Monoclinic Sc4In4AlGaN10 from first principles

Sc4In4AlGaN10 was built from Sc2In2AlN5 (R3m; itself made from ScN by substitution) by replacing 50% of the Al by Ga in an ordered pattern.

How was it computed?
Our DFT code relaxed the cell in PBEsol, with our DFT code's soft PAW datasets, plane waves to 420 eV, Gaussian smearing of 0.02 eV. That geometry also served for the hybrid HSE03 (our DFT code).

Computing times, on virtual CPUs of a shared Intel Xeon (Granite Rapids) server
Method | k-points | One run
PBEsol (our DFT code) | 7×4×2 | 3 min on 1 CPU
r2SCAN (our DFT code) | 7×4×2 | 1.7 min on 1 CPU
HSE03 (our DFT code) | 4×2×1 | 4.6 min on 1 CPU
One run is the wall time to compute the 20-atom cell from scratch, at fixed geometry with those k-points, plus any analysis of its bands, orbitals and charges, which differs between methods.

The HSE03 k-mesh misses a band edge, which was reached by a step of 0.39 eV along the PBEsol bands.

Where are the atoms?
The crystal is monoclinic (Pm). Its primitive cell in POSCAR format:
Sc4In4AlGaN10
1.0
-1.593 -2.7591 0
-4.7803 2.7599 0.0002
1.5938 -0.9202 -12.8076
N Ga Al Sc In
10 1 1 4 4
Direct
0 0.6972 0.0897
0.5 0.1955 0.0887
0 0.1014 0.3043
0.5 0.6015 0.3045
0.5 0.0002 0.499
0 0.4988 0.4979
0 0.8997 0.7157
0.5 0.4116 0.716
0 0.3043 0.8936
0.5 0.7915 0.8932
0.5 0.1011 0.8045
0 0.6005 0.803
0 0.9966 0.9913
0.5 0.4978 0.9926
0 0.8002 0.4009
0.5 0.3004 0.401
0.5 0.899 0.1965
0 0.3986 0.1964
0 0.2022 0.6064
0.5 0.7016 0.6046

What is known of its stability?
At 0 K, PBEsol finds no imaginary vibration at the zone centre.

What does the calculation predict?
Method | Band gap (eV) | Formation energy (eV/atom) | Volume per atom (Å³) | Bulk modulus (GPa)
PBEsol | 1.71 | −0.840 | 11.26 | 203
HSE03 | 2.75 | n/a | n/a | n/a

In PBEsol the gap is nearly direct in this ordered cell; the valence edge is mainly N p; the conduction edge is mainly Sc d. Local-orbital PBEsol in the program SIESTA disagrees on the formation energy, giving −1.094 eV/atom.